Relaxed structures: Mg2Hg2STe3

In Mg2Hg2STe3, a fraction x of the S atoms was replaced by Se. Every composition used one cell of 16 atoms with 2 of these sites, and the atoms and the lattice relaxed.

Mg2Hg2STe3 (Cm), relaxed in r2SCAN:
{"group": "Cm", "cell": {"a": 7.789, "b": 4.511, "c": 14.603, "beta": 90.02}, "sites": [["Hg", "2a", 0.1679, 0.5, 0.9804], ["Hg", "2a", 0.4986, 0.5, 0.2478], ["Mg", "2a", 0, 0, 0.7669], ["Mg", "2a", 0.1671, 0.5, 0.5073], ["S", "2a", 0.0008, 0, 0.9338], ["Te", "2a", 0.0009, 0, 0.4411], ["Te", "2a", 0.1651, 0.5, 0.1746], ["Te", "2a", 0.1662, 0.5, 0.6982]]}

Mg2Hg2STe3 (Cm), relaxed in PBEsol:
{"group": "Cm", "cell": {"a": 7.716, "b": 4.482, "c": 14.517, "beta": 90.02}, "sites": [["Hg", "2a", 0.0008, 0, 0.7532], ["Hg", "2a", 0.3322, 0, 0.0206], ["Mg", "2a", 0.0002, 0, 0.2317], ["Mg", "2a", 0.3329, 0, 0.4929], ["S", "2a", 0.499, 0.5, 0.0637], ["Te", "2a", 0.3345, 0, 0.3016], ["Te", "2a", 0.3351, 0, 0.8259], ["Te", "2a", 0.4986, 0.5, 0.5605]]}

Mg4Hg4SeSTe6 (Cm), relaxed in PBEsol:
{"group": "Cm", "cell": {"a": 30.192, "b": 4.5, "c": 7.768, "beta": 104.89}, "sites": [["Hg", "2a", 0.1226, 0.5, 0.6234], ["Hg", "2a", 0.1252, 0, 0.1265], ["Hg", "2a", 0.4912, 0.5, 0.3145], ["Hg", "2a", 0.4919, 0, 0.833], ["Mg", "2a", 0.2527, 0.5, 0.0832], ["Mg", "2a", 0.2531, 0, 0.5887], ["Mg", "2a", 0.3799, 0, 0.3805], ["Mg", "2a", 0.3842, 0.5, 0.8836], ["S", "2a", 0.468, 0.5, 0.9663], ["Se", "2a", 0.468, 0, 0.4682], ["Te", "2a", 0.0882, 0, 0.4207], ["Te", "2a", 0.0887, 0.5, 0.9257], ["Te", "2a", 0.219, 0.5, 0.7175], ["Te", "2a", 0.221, 0, 0.221], ["Te", "2a", 0.3479, 0.5, 0.1784], ["Te", "2a", 0.3485, 0, 0.6857]]}

Mg2Hg2SeTe3 (Cm), relaxed in r2SCAN:
{"group": "Cm", "cell": {"a": 7.863, "b": 4.553, "c": 14.77, "beta": 90.02}, "sites": [["Hg", "2a", 0.1683, 0.5, 0.9876], ["Hg", "2a", 0.4976, 0.5, 0.2497], ["Mg", "2a", 0.0002, 0, 0.759], ["Mg", "2a", 0.1674, 0.5, 0.5048], ["Se", "2a", 0.0012, 0, 0.9335], ["Te", "2a", 0.0011, 0, 0.4417], ["Te", "2a", 0.1644, 0.5, 0.1798], ["Te", "2a", 0.1664, 0.5, 0.6941]]}

Mg2Hg2SeTe3 (Cm), relaxed in PBEsol:
{"group": "Cm", "cell": {"a": 7.806, "b": 4.526, "c": 14.667, "beta": 90.01}, "sites": [["Hg", "2a", 0.0008, 0, 0.7512], ["Hg", "2a", 0.3326, 0, 0.0127], ["Mg", "2a", 0.0001, 0, 0.2402], ["Mg", "2a", 0.3329, 0, 0.4957], ["Se", "2a", 0.4991, 0.5, 0.0644], ["Te", "2a", 0.3341, 0, 0.3058], ["Te", "2a", 0.3347, 0, 0.8203], ["Te", "2a", 0.499, 0.5, 0.5597]]}
